Crystal record: SrCo2P4 (Fddd)

The starting structure is that of BaCu2P4 (Fddd), with Cu replaced by Co, and Ba replaced by Sr.

VASP relaxed the atoms and the lattice in PBE, with PBE PAW potentials (P, Co, Sr_sv), a 520 eV cutoff, Gaussian smearing of 0.1 eV and 6×6×6 k-points along the computed cell's own vectors. The spins are collinear and spin–orbit coupling is left out, so no moment has an orbital part. An atom's moment is the part within a sphere round it, so the atoms' moments needn't add up to the cell's.

Computing times, on virtual CPUs of a shared server
Method | k-points | Work | Runs | Total CPU time
PBE (VASP) | 6×6×6 | 1 cell of 14 atoms, relaxed | 6 | 5.5 h
A total includes any relaxation, mostly from another method's geometry, and further runs for band edges, spin states, other properties or references, whose cells and meshes can differ.

The PBE formation energy is against the pure elements, each relaxed by the same method, and has no fitted corrections. In a test on known compounds, such values lay typically 0.05 eV per atom from measured enthalpies, and over 0.18 in one case of ten. It doesn't show whether the crystal is stable against other compounds.

Net spin moment of the 14-atom cell: PBE gives 0.00 μB
Formation energy: PBE gives −0.656 eV/atom
Volume: PBE gives 16.60 Å³ per atom

In PBE the state given has no atom with a moment of 0.1 μB or more, and no gap or one of under 0.1 eV. Its spins started with sizes of 2.5 μB on Co. The crystal was first relaxed from a start with parallel spins, and two other patterns of signs were then tried at that geometry. Both ended with much the same moments as the first. An order that wasn't tried may lie lower. The relaxation kept the symmetry of the atoms and their starting spins. Any distortions of under 0.02 Å were then averaged out.

The crystal is orthorhombic (Fddd). Its 14-atom cell in POSCAR format:
SrCo2P4
1.0
5.1995 0 0
-2.5997 -4.6705 0
-2.5997 0 -9.5683
P Co Sr
8 4 2
Direct
0.191 0.3824 0.8852
0.6943 0.6176 0.8852
0.8267 0.8824 0.3852
0.9233 0.6176 0.1148
0.5586 0.1176 0.3852
0.0557 0.8824 0.6148
0.1914 0.3824 0.1148
0.559 0.1176 0.6148
0.6288 0.5 0.2577
0.1212 0 0.2423
0.8712 0.5 0.7423
0.8788 0 0.7577
0.5 0 0
0.25 0.5 0.5

Spin moments in μB, in the same order of atoms:
PBE: 0.00 0.00 0.00 0.00 0.00 0.00 0.00 0.00 0.00 0.00 0.00 0.00 0.00 0.00